Relaxed structures: SrTiO3

In SrTiO3, every Sr atom was replaced by Ba or Pb. Each began in the structure of SrTiO3, and the atoms and the lattice relaxed within its symmetry.

BaTiO3 (Pm-3m), unstable to distortion according to a learned potential, relaxed in rSCAN (GPAW):
{"group": "Pm-3m", "cell": {"a": 3.999}, "sites": [["Ba", "1a", 0, 0, 0], ["O", "3c", 0, 0.5, 0.5], ["Ti", "1b", 0.5, 0.5, 0.5]]}

PbTiO3 (Pm-3m), unstable to distortion according to a learned potential, relaxed in rSCAN (GPAW):
{"group": "Pm-3m", "cell": {"a": 3.934}, "sites": [["O", "3c", 0, 0.5, 0.5], ["Pb", "1a", 0, 0, 0], ["Ti", "1b", 0.5, 0.5, 0.5]]}

BaTiO3 (Pm-3m), held on the lattice of SrTiO3, relaxed in rSCAN (GPAW):
{"group": "Pm-3m", "cell": {"a": 3.908}, "sites": [["Ba", "1a", 0, 0, 0], ["O", "3c", 0, 0.5, 0.5], ["Ti", "1b", 0.5, 0.5, 0.5]]}
